Relaxed structures: Ge5Si2

In Ge5Si2, one Si atom in 12 (site 3 of 4) was replaced by B, P or As. All runs used one cell of 42 atoms, in which the atoms and the lattice relaxed.

Ge5Si2 (Cm), relaxed in r2SCAN:
{"group": "Cm", "cell": {"a": 6.86, "b": 3.96, "c": 22.746, "beta": 95.77}, "sites": [["Ge", "2a", 0.0003, 0, 0.0009], ["Ge", "2a", 0.0364, 0, 0.1091], ["Ge", "2a", 0.0716, 0.5, 0.7148], ["Ge", "2a", 0.1429, 0, 0.4287], ["Ge", "2a", 0.2155, 0.5, 0.1463], ["Ge", "2a", 0.2851, 0, 0.8553], ["Ge", "2a", 0.3213, 0, 0.9639], ["Ge", "2a", 0.3564, 0.5, 0.5691], ["Ge", "2a", 0.3925, 0.5, 0.6776], ["Ge", "2a", 0.4638, 0, 0.3913], ["Si", "2a", 0.1069, 0.5, 0.8208], ["Si", "2a", 0.1782, 0, 0.5346], ["Si", "2a", 0.2509, 0.5, 0.2526], ["Si", "2a", 0.4284, 0, 0.2851]]}

Ge5Si2 (Cm), relaxed in PBEsol:
{"group": "Cm", "cell": {"a": 6.856, "b": 3.958, "c": 22.73, "beta": 95.78}, "sites": [["Ge", "2a", 0.0363, 0.5, 0.6088], ["Ge", "2a", 0.1075, 0, 0.3225], ["Ge", "2a", 0.1437, 0, 0.431], ["Ge", "2a", 0.1787, 0.5, 0.0361], ["Ge", "2a", 0.2149, 0.5, 0.1448], ["Ge", "2a", 0.2845, 0, 0.8535], ["Ge", "2a", 0.3571, 0.5, 0.5713], ["Ge", "2a", 0.4284, 0, 0.2852], ["Ge", "2a", 0.4636, 0.5, 0.8908], ["Ge", "2a", 0.4997, 0.5, 0.999], ["Si", "2a", 0.0716, 0.5, 0.7149], ["Si", "2a", 0.2491, 0, 0.7473], ["Si", "2a", 0.3218, 0.5, 0.4655], ["Si", "2a", 0.3931, 0, 0.1793]]}

B substituting for Si (site 3 of 4) in Ge5Si2 (Cm), 1 in 12, relaxed in r2SCAN:
42
Lattice="0.0006 -6.814 0.0019 5.902 -3.4075 0.0039 -1.9562 1.1294 22.4579" pbc="T T T"
Ge 0.006 -6.808 0.074
Ge 3.933 -6.822 0.076
Ge 1.959 -3.402 0.074
Ge 0.011 -6.809 2.524
Ge 3.936 -6.826 2.526
Ge 1.96 -3.403 2.524
Ge 1.985 -5.669 3.384
Ge -0.016 -2.262 3.381
Ge 3.935 -2.292 3.384
Si 2.166 -5.567 5.794
Si 3.938 -2.499 5.794
Si -0.192 -2.16 5.791
Si 0.002 -4.544 6.366
B 3.937 -4.544 6.376
Si 1.969 -1.137 6.366
Ge 3.94 -4.546 8.518
Ge 0.006 -4.546 8.758
Ge 1.973 -1.139 8.758
Ge 2.013 -3.433 9.549
Ge -0.036 -0.026 9.546
Ge 3.94 -6.77 9.55
Si 3.943 -6.804 11.946
Si 1.988 -3.419 11.946
Si -0.005 -0.012 11.942
Ge 3.943 -9.081 12.735
Ge 1.968 -5.687 12.733
Ge 0.014 -2.279 12.731
Ge 3.944 -9.086 15.192
Ge 1.972 -5.686 15.19
Ge 0.012 -2.278 15.188
Ge 0.009 -4.547 16.043
Ge 3.942 -4.547 16.034
Ge 1.975 -1.142 16.043
Si 0.011 -4.547 18.442
Si 3.942 -4.547 18.436
Si 1.977 -1.143 18.442
Ge 3.944 -6.818 19.223
Ge 1.977 -3.413 19.236
Ge 0.008 -0.006 19.219
Ge 3.945 -6.82 21.68
Ge 1.978 -3.413 21.7
Ge 0.01 -0.006 21.677

B substituting for Si (site 3 of 4) in Ge5Si2 (Cm), 1 in 12, relaxed in PBEsol:
42
Lattice="0.0007 -6.8081 0.0021 5.897 -3.4046 0.0043 -1.9534 1.1278 22.436" pbc="T T T"
Ge 0.007 -6.802 0.08
Ge 3.929 -6.817 0.083
Ge 1.956 -3.399 0.08
Ge 0.012 -6.804 2.529
Ge 3.933 -6.82 2.531
Ge 1.959 -3.4 2.529
Ge 1.983 -5.665 3.393
Ge -0.015 -2.261 3.39
Ge 3.932 -2.289 3.393
Si 2.172 -5.559 5.8
Si 3.935 -2.506 5.8
Si -0.199 -2.154 5.798
Si 0.003 -4.54 6.351
B 3.934 -4.54 6.368
Si 1.968 -1.136 6.351
Ge 3.937 -4.542 8.497
Ge 0.007 -4.542 8.744
Ge 1.972 -1.139 8.744
Ge 3.937 -6.761 9.535
Ge 2.014 -3.432 9.534
Ge -0.039 -0.028 9.53
Si 3.94 -6.798 11.929
Si 1.988 -3.417 11.928
Si -0.005 -0.013 11.924
Ge 3.94 -9.073 12.717
Ge 1.966 -5.683 12.715
Ge 0.016 -2.278 12.713
Ge 3.942 -9.077 15.173
Ge 1.971 -5.683 15.171
Ge 0.013 -2.277 15.169
Ge 0.01 -4.543 16.027
Ge 3.939 -4.543 16.016
Ge 1.974 -1.141 16.027
Si 0.013 -4.543 18.424
Si 3.939 -4.544 18.417
Si 1.976 -1.144 18.424
Ge 3.942 -6.813 19.204
Ge 1.977 -3.411 19.22
Ge 0.009 -0.006 19.2
Ge 3.943 -6.814 21.66
Ge 1.978 -3.411 21.683
Ge 0.01 -0.007 21.655

P substituting for Si (site 3 of 4) in Ge5Si2 (Cm), 1 in 12, relaxed in r2SCAN:
42
Lattice="0.003 -6.8647 -0.001 5.9496 -3.435 -0.0019 -1.9887 1.1482 22.5474" pbc="T T T"
Ge 0.008 -6.863 0.036
Ge 3.969 -6.871 0.035
Ge 1.982 -3.432 0.036
Ge 0.008 -6.861 2.489
Ge 3.967 -6.872 2.488
Ge 1.977 -3.429 2.489
Ge 1.996 -5.715 3.322
Ge -0.01 -2.282 3.323
Ge 3.966 -2.303 3.322
Si 3.967 -9.146 5.715
Si 1.977 -5.724 5.716
Si 0.008 -2.293 5.719
Si 1.988 -8.005 6.431
Si -0.002 -4.58 6.432
P 3.967 -4.578 6.392
Ge 1.983 -8.006 8.812
Ge -0.003 -4.576 8.813
Ge 3.964 -4.576 8.8
Ge 0.007 -6.86 9.633
Ge 3.966 -6.872 9.632
Ge 1.974 -3.427 9.631
Si 3.963 -6.854 12.029
Si 1.988 -3.435 12.03
Si -0.014 -0.002 12.031
Ge 3.965 -9.147 12.808
Ge 1.977 -5.722 12.808
Ge 0.001 -2.288 12.808
Ge 3.967 -9.15 15.267
Ge 1.98 -5.721 15.268
Ge 0 -2.287 15.268
Ge 0 -4.575 16.111
Ge 3.965 -4.577 16.103
Ge 1.981 -1.144 16.111
Si -0.002 -4.573 18.508
Si 3.963 -4.575 18.503
Si 1.978 -1.143 18.508
Ge 3.964 -6.864 19.284
Ge 1.981 -3.431 19.29
Ge -0.005 0.002 19.286
Ge 3.963 -6.863 21.743
Ge -0.006 0.003 21.745
Ge 1.98 -3.431 21.754

P substituting for Si (site 3 of 4) in Ge5Si2 (Cm), 1 in 12, relaxed in PBEsol:
42
Lattice="0.0056 -6.8598 -0.0021 5.9492 -3.4348 -0.0043 -1.9952 1.152 22.5452" pbc="T T T"
Ge 0.013 -6.858 0.034
Ge 3.972 -6.87 0.032
Ge 1.983 -3.431 0.034
Ge 0.012 -6.853 2.487
Ge 3.967 -6.872 2.485
Ge 1.974 -3.425 2.487
Ge 2.001 -5.71 3.321
Ge -0.012 -2.279 3.322
Ge 3.966 -2.306 3.321
Si 1.987 -5.713 5.714
Si -0.004 -2.283 5.716
Si 3.962 -2.292 5.714
Si 1.988 -7.999 6.428
Si -0.002 -4.575 6.431
P 3.966 -4.575 6.396
Ge 1.982 -7.999 8.81
Ge -0.004 -4.57 8.812
Ge 3.96 -4.572 8.801
Ge 0.008 -6.853 9.632
Ge 3.965 -6.868 9.63
Ge 1.972 -3.424 9.632
Si 3.96 -6.847 12.026
Si 1.985 -3.431 12.028
Si -0.019 0.001 12.03
Ge 3.964 -9.138 12.802
Ge 1.973 -5.717 12.804
Ge -0.002 -2.284 12.805
Ge 3.965 -9.142 15.262
Ge 1.976 -5.716 15.264
Ge -0.004 -2.283 15.266
Ge -0.001 -4.569 16.108
Ge 3.961 -4.573 16.098
Ge 1.977 -1.143 16.108
Si -0.006 -4.566 18.504
Si 3.957 -4.57 18.496
Si 1.972 -1.14 18.504
Ge 3.961 -6.857 19.274
Ge 1.977 -3.427 19.285
Ge -0.01 0.005 19.278
Ge 3.958 -6.856 21.733
Ge -0.012 0.006 21.738
Ge 1.974 -3.425 21.751

As substituting for Si (site 3 of 4) in Ge5Si2 (Cm), 1 in 12, relaxed in r2SCAN:
42
Lattice="0.0003 -6.8818 0.0002 5.9604 -3.4412 0.0005 -1.9855 1.1464 22.5819" pbc="T T T"
Ge 3.973 -6.879 0.023
Ge 1.988 -3.442 0.022
Ge -0.003 -0.001 0.022
Ge 3.974 -6.879 2.477
Ge 1.988 -3.441 2.477
Ge -0.003 -0.001 2.476
Ge 3.973 -9.173 3.307
Ge 1.984 -5.736 3.307
Ge 0.001 -2.295 3.31
Si 3.975 -9.081 5.698
Si 1.905 -5.783 5.698
Si 0.085 -2.343 5.703
Si 1.991 -8.025 6.443
Si -0.002 -4.593 6.443
As 3.975 -4.589 6.4
Ge 1.988 -8.028 8.833
Ge 0 -4.589 8.833
Ge 3.976 -4.589 8.889
Ge 0.014 -6.875 9.672
Ge 3.975 -6.897 9.672
Ge 1.975 -3.434 9.67
Si 3.974 -6.879 12.07
Si 1.99 -3.443 12.069
Si -0.002 -0.002 12.07
Ge 1.987 -5.735 12.844
Ge 0.001 -2.294 12.843
Ge 3.974 -2.294 12.844
Ge 1.988 -5.736 15.301
Ge 0.002 -2.295 15.301
Ge 3.975 -2.295 15.301
Ge 0.001 -4.589 16.138
Ge 3.975 -4.589 16.137
Ge 1.988 -1.147 16.138
Si 0.001 -4.589 18.536
Si 3.976 -4.589 18.536
Si 1.988 -1.147 18.536
Ge 3.975 -6.883 19.315
Ge 1.988 -3.442 19.31
Ge 0.001 -0.001 19.315
Ge 3.974 -6.882 21.774
Ge 1.988 -3.441 21.769
Ge 0.001 0 21.774

As substituting for Si (site 3 of 4) in Ge5Si2 (Cm), 1 in 12, relaxed in PBEsol:
42
Lattice="0.0057 -6.8756 -0.0014 5.963 -3.4427 -0.0028 -1.9956 1.1522 22.5908" pbc="T T T"
Ge 3.981 -6.879 0.018
Ge 1.992 -3.441 0.019
Ge 0.002 -0.002 0.02
Ge 3.977 -6.878 2.471
Ge 1.986 -3.437 2.473
Ge -0.001 0.001 2.474
Ge 1.993 -5.73 3.302
Ge 0 -2.291 3.306
Ge 3.975 -2.297 3.302
Si 3.978 -9.091 5.691
Si 1.921 -5.769 5.692
Si 0.067 -2.33 5.699
Si 1.995 -8.017 6.445
Si -0.001 -4.588 6.447
As 3.976 -4.586 6.412
Ge 1.989 -8.019 8.836
Ge -0.002 -4.582 8.838
Ge 3.972 -4.584 8.902
Ge 0.018 -6.866 9.679
Ge 3.977 -6.895 9.677
Ge 1.97 -3.428 9.676
Si 3.972 -6.872 12.073
Si 1.985 -3.437 12.074
Si -0.009 0.003 12.076
Ge 3.975 -9.167 12.845
Ge 1.985 -5.728 12.847
Ge -0.003 -2.289 12.847
Ge 1.986 -5.729 15.307
Ge -0.002 -2.289 15.308
Ge 3.97 -2.292 15.307
Ge 0.001 -4.582 16.144
Ge 3.975 -4.585 16.142
Ge 1.985 -1.146 16.144
Si -0.004 -4.579 18.54
Si 3.971 -4.583 18.539
Si 1.98 -1.143 18.54
Ge 3.973 -6.875 19.314
Ge 1.984 -3.436 19.312
Ge -0.006 0.004 19.316
Ge 3.972 -6.874 21.774
Ge 1.982 -3.435 21.774
Ge -0.008 0.004 21.777
